Relaxed structures: Hf5Te4

In Hf5Te4, one Hf atom in 15 (13-fold site) was replaced by Ca or Mn. All runs used one cell of 27 atoms, in which the atoms and the lattice relaxed.

Ca substituting for Hf (13-fold site) in Hf5Te4 (I4/m), 1 in 15, relaxed in r2SCAN:
27
Lattice="-5.4915 -5.3696 5.7628 5.4915 5.3696 5.7628 -5.4238 5.3026 -5.7628" pbc="T T T"
Te -4.807 2.319 -1.868
Te -2.377 5.899 -1.898
Te -7.868 0.529 -0.023
Te -0.561 3.063 0.021
Hf -3.338 3.864 0.029
Hf -6.822 3.253 0.105
Hf -8.851 -1.433 1.921
Hf -2.019 1.393 1.921
Hf 1.412 2.026 1.921
Te -4.827 2.218 1.921
Te -2.47 5.827 1.921
Ca -1.359 8.53 1.921
Hf -6.822 3.253 3.737
Te -0.561 3.063 3.821
Hf -3.338 3.864 3.813
Hf -4.18 -3.349 3.862
Te -3.025 -0.589 3.903
Hf 0.02 0.029 3.93
Hf 3.457 6.799 3.852
Hf 1.311 2.021 5.743
Te -4.807 2.319 5.71
Te 2.467 4.781 5.701
Hf -2.035 1.43 5.753
Te -3.082 -0.552 7.684
Hf -0.033 -0.017 7.684
Te -0.589 3.062 7.684
Hf 0.02 0.029 11.437

Ca substituting for Hf (13-fold site) in Hf5Te4 (I4/m), 1 in 15, relaxed in PBEsol:
27
Lattice="-5.3988 -5.3339 5.6541 5.3988 5.3339 5.6541 -5.3456 5.281 -5.6541" pbc="T T T"
Te -2.297 5.844 -1.865
Te -4.758 2.283 -1.846
Te -7.696 0.51 -0.019
Te -0.546 3.063 0.016
Hf -3.304 3.855 0.02
Hf -6.75 3.244 0.078
Hf -8.707 -1.424 1.885
Hf -2 1.389 1.885
Hf 1.412 2.014 1.885
Te -4.779 2.197 1.885
Te -2.374 5.785 1.885
Ca -1.387 8.512 1.885
Hf -6.75 3.244 3.692
Hf -3.304 3.855 3.749
Hf -4.059 -3.321 3.793
Te -3.036 -0.547 3.828
Hf 0.019 0.024 3.836
Te -0.546 3.063 3.753
Hf 3.395 6.749 3.767
Hf 1.34 2.013 5.63
Te -4.758 2.283 5.615
Te 2.363 4.787 5.596
Hf -2.004 1.415 5.656
Te -3.068 -0.539 7.539
Hf -0.021 -0.015 7.539
Te -0.552 3.065 7.539
Hf 0.019 0.024 11.242

Mn substituting for Hf (13-fold site) in Hf5Te4 (I4/m), 1 in 15, spin-polarized, relaxed in r2SCAN:
27
Lattice="-5.371 -5.3018 5.7487 5.371 5.3018 5.7487 -5.3698 5.3005 -5.7487" pbc="T T T"
Te -4.822 2.298 -1.874
Hf -5.367 5.292 -1.897
Te -2.343 5.848 -1.918
Te -7.714 0.546 0.002
Te -0.566 3.029 0.021
Hf -3.32 3.903 0.026
Hf -6.767 3.284 0.1
Hf -8.746 -1.418 1.916
Hf -2.011 1.368 1.916
Hf 1.402 1.998 1.916
Te -4.778 2.242 1.916
Te -2.344 5.948 1.916
Mn -1.278 8.699 1.916
Hf -6.767 3.284 3.732
Te -2.976 -0.619 3.831
Te -0.566 3.029 3.811
Hf -3.32 3.903 3.807
Hf -4.035 -3.306 3.868
Hf 3.321 6.71 3.858
Hf -2.05 1.408 5.723
Hf 1.336 1.996 5.713
Te -4.822 2.298 5.707
Hf -5.367 5.292 5.729
Te 2.395 4.683 5.751
Te -3.069 -0.522 7.665
Hf -0.012 0.001 7.665
Te -0.59 3.016 7.665

Mn substituting for Hf (13-fold site) in Hf5Te4 (I4/m), 1 in 15, spin-polarized, relaxed in PBEsol:
27
Lattice="-5.2701 -5.2651 5.6226 5.2701 5.2651 5.6226 -5.285 5.28 -5.6226" pbc="T T T"
Te -4.786 2.273 -1.871
Hf -5.29 5.262 -1.875
Te -2.264 5.806 -1.876
Te -7.534 0.54 0.001
Te -0.532 3.026 -0.003
Hf -3.274 3.879 0.011
Hf -0.02 10.527 0.001
Hf -6.685 3.285 0.063
Hf -8.58 -1.4 1.874
Hf -1.983 1.392 1.874
Hf 1.392 1.98 1.874
Te -4.733 2.225 1.874
Te -2.23 5.879 1.874
Mn -1.353 8.635 1.874
Hf -3.883 -3.267 3.744
Te -2.969 -0.576 3.719
Hf -6.685 3.285 3.686
Hf -3.274 3.879 3.738
Te -0.532 3.026 3.752
Hf 3.243 6.662 3.759
Hf -2.027 1.397 5.612
Hf 1.387 1.998 5.627
Te -4.786 2.273 5.62
Te 2.301 4.689 5.652
Te -3.063 -0.518 7.497
Hf -0.004 0.005 7.497
Te -0.555 3.023 7.497
